Relaxed structures: Zr2Pd2Ag2InAl

One point defect at a time was put into Zr2Pd2Ag2InAl: Al vacancy; In-on-Pd antisite; In vacancy. The perfect cell has 32 atoms. Its lattice was held, and the atoms relaxed.

A neutral Al vacancy in Zr2Pd2Ag2InAl (P-4m2), 32-atom cell, relaxed in r2SCAN:
{"group": "I-4m2", "cell": {"a": 9.233, "c": 13.396}, "sites": [["Ag", "8i", 0, 0.2499, 0.3684], ["Ag", "8i", 0, 0.2664, 0.8663], ["Al", "2c", 0, 0.5, 0.25], ["Al", "4e", 0, 0, 0.2458], ["In", "8g", 0.2476, 0.2476, 0], ["Pd", "8i", 0, 0.2445, 0.6309], ["Pd", "8i", 0, 0.2524, 0.1357], ["Zr", "2a", 0, 0, 0], ["Zr", "2b", 0, 0, 0.5], ["Zr", "4f", 0, 0.5, 0.0046], ["Zr", "8h", 0.2497, 0.2503, 0.75]]}

A neutral Al vacancy in Zr2Pd2Ag2InAl (P-4m2), 32-atom cell, relaxed in PBEsol:
{"group": "I-4m2", "cell": {"a": 9.166, "c": 13.296}, "sites": [["Ag", "8i", 0, 0.2496, 0.3683], ["Ag", "8i", 0, 0.2673, 0.8662], ["Al", "2c", 0, 0.5, 0.25], ["Al", "4e", 0, 0, 0.2459], ["In", "8g", 0.2477, 0.2477, 0], ["Pd", "8i", 0, 0.2459, 0.631], ["Pd", "8i", 0, 0.2515, 0.1353], ["Zr", "2a", 0, 0, 0], ["Zr", "2b", 0, 0, 0.5], ["Zr", "4f", 0, 0.5, 0.0047], ["Zr", "8h", 0.2493, 0.2506, 0.75]]}

A neutral In-on-Pd antisite in Zr2Pd2Ag2InAl (P-4m2), 32-atom cell, relaxed in r2SCAN (doubtful: the result may have an error that comes from the set-up or the analysis):
32
Lattice="0 9.2325 0 -9.2325 0 0 4.6163 4.6163 6.698" pbc="T T T"
Zr -4.616 4.64 0.029
In -6.901 6.924 0.016
In -2.331 6.924 0.016
Zr -4.616 9.209 0.029
In 0 2.308 1.725
Ag -6.976 4.593 1.745
Ag -2.257 4.593 1.745
Ag -6.976 9.256 1.745
Ag -2.257 9.256 1.745
Pd -4.616 2.308 1.77
Pd -4.616 6.924 1.792
Pd 0 6.924 1.843
Al -4.616 4.633 3.335
Zr -6.887 6.924 3.334
Zr -2.346 6.924 3.334
Al -4.616 9.215 3.335
Al 0 4.704 3.429
Al 0 9.145 3.429
Zr -6.827 11.541 3.408
Zr -2.406 11.541 3.408
Pd -2.264 4.635 4.897
Pd 2.264 4.635 4.897
Ag 0 6.924 4.928
Pd -2.264 9.214 4.897
Pd 2.264 9.214 4.897
Ag 0 11.541 4.917
Ag -4.616 6.924 5.011
Ag -4.616 11.541 4.986
In -2.216 6.924 6.637
In 2.216 6.924 6.637
Zr -4.616 9.313 6.626
Zr -4.616 13.768 6.626

A neutral In-on-Pd antisite in Zr2Pd2Ag2InAl (P-4m2), 32-atom cell, relaxed in PBEsol (doubtful: the result may have an error that comes from the set-up or the analysis):
32
Lattice="0 9.1663 0 -9.1663 0 0 4.5832 4.5832 6.648" pbc="T T T"
Zr -4.583 4.604 0.028
In -6.854 6.875 0.015
In -2.312 6.875 0.015
Zr -4.583 9.145 0.028
In 0 2.292 1.706
Ag -6.924 4.561 1.732
Ag -2.242 4.561 1.732
Ag -6.924 9.189 1.732
Ag -2.242 9.189 1.732
Pd -4.583 2.292 1.76
Pd -4.583 6.875 1.771
Pd 0 6.875 1.823
Al -4.583 4.602 3.309
Zr -6.837 6.875 3.31
Zr -2.33 6.875 3.31
Al -4.583 9.148 3.309
Al 0 4.671 3.405
Al 0 9.078 3.405
Zr -6.787 11.458 3.379
Zr -2.379 11.458 3.379
Pd -2.253 4.598 4.866
Pd 2.253 4.598 4.866
Ag 0 6.875 4.889
Pd -2.253 9.152 4.866
Pd 2.253 9.152 4.866
Ag -4.583 11.458 4.94
Ag 0 11.458 4.886
Ag -4.583 6.875 4.979
In -2.198 6.875 6.588
In 2.198 6.875 6.588
Zr -4.583 9.246 6.579
Zr -4.583 13.67 6.579

A neutral In vacancy in Zr2Pd2Ag2InAl (P-4m2), 32-atom cell, relaxed in r2SCAN (doubtful: the result may have an error that comes from the set-up or the analysis):
{"group": "I-4m2", "cell": {"a": 9.233, "c": 13.396}, "sites": [["Ag", "8i", 0, 0.2496, 0.3774], ["Ag", "8i", 0, 0.2634, 0.8759], ["Al", "8g", 0.2483, 0.2483, 0], ["In", "2c", 0, 0.5, 0.25], ["In", "4e", 0, 0, 0.248], ["Pd", "8i", 0, 0.2498, 0.118], ["Pd", "8i", 0, 0.2529, 0.6157], ["Zr", "2a", 0, 0, 0], ["Zr", "2b", 0, 0, 0.5], ["Zr", "4f", 0, 0.5, 0.0038], ["Zr", "8h", 0.2473, 0.2527, 0.75]]}

A neutral In vacancy in Zr2Pd2Ag2InAl (P-4m2), 32-atom cell, relaxed in PBEsol (doubtful: the result may have an error that comes from the set-up or the analysis):
{"group": "I-4m2", "cell": {"a": 9.166, "c": 13.296}, "sites": [["Ag", "8i", 0, 0.2359, 0.1251], ["Ag", "8i", 0, 0.2507, 0.6277], ["Al", "8h", 0.2483, 0.2517, 0.25], ["In", "2b", 0, 0, 0.5], ["In", "4f", 0, 0.5, 0.002], ["Pd", "8i", 0, 0.2464, 0.8668], ["Pd", "8i", 0, 0.2504, 0.368], ["Zr", "2c", 0, 0.5, 0.25], ["Zr", "2d", 0, 0.5, 0.75], ["Zr", "4e", 0, 0, 0.2536], ["Zr", "8g", 0.2479, 0.2479, 0]]}
